Tetragonal HfAuN from first principles

The starting structure is a calculated one from the Alexandria database (agm002103837).

We optimised the atoms and lattice with plane-wave r2SCAN in VASP, keeping the symmetry. For comparison we relaxed it with PBEsol (GPAW) and the machine-learned potential MACE-MPA-0.

Computing times, on virtual CPUs of a shared Intel Xeon server
Method | k-points | One run
r2SCAN (VASP) | 10×10×10 | not given
r2SCAN (GPAW) | 10×10×10 | 13 min on 8 CPUs
PBEsol (GPAW) | 10×10×10 | 4.6 min on 6 CPUs
mBEEF (VASP) | 10×10×10 | not given
HSE06 (VASP) | 5×5×5 | not given
MACE-MPA-0 | n/a | under 1 s on 1 CPU
One run is the wall time to compute the 6-atom cell from scratch, at fixed geometry with those k-points, plus any analysis of its bands, orbitals and charges, which differs between methods.

The density of states is a broadened average over interpolated bands, and can be 20% or more from the value at the Fermi level itself.

The crystal is tetragonal (I4/mmm). Its primitive cell in JSON:
{"lattice_angstrom": [[-3.8612, 0.0, 0.0], [0.0, 3.8612, 0.0], [1.9306, -1.9306, -6.4641]], "species": ["N", "N", "Hf", "Hf", "Au", "Au"], "fractional": [[0.75, 0.25, 0.5], [0.25, 0.75, 0.5], [0.8168, 0.8168, 0.6336], [0.1832, 0.1832, 0.3664], [0.0, 0.5, 0.0], [0.5, 0.0, 0.0]]}

At 0 K, MACE-MPA-0 finds no imaginary vibration in a supercell of 24 atoms.

Formation energy (eV/atom): r2SCAN gives −1.294, PBEsol gives −1.122, MACE-MPA-0 gives −1.159
Volume per atom (Å³): r2SCAN gives 16.06, PBEsol gives 15.93, MACE-MPA-0 gives 16.14
Bulk modulus (GPa): MACE-MPA-0 gives 143
Density of states at E_F (states/eV per atom): r2SCAN gives 0.21, PBEsol gives 0.23

It has no band gap in r2SCAN.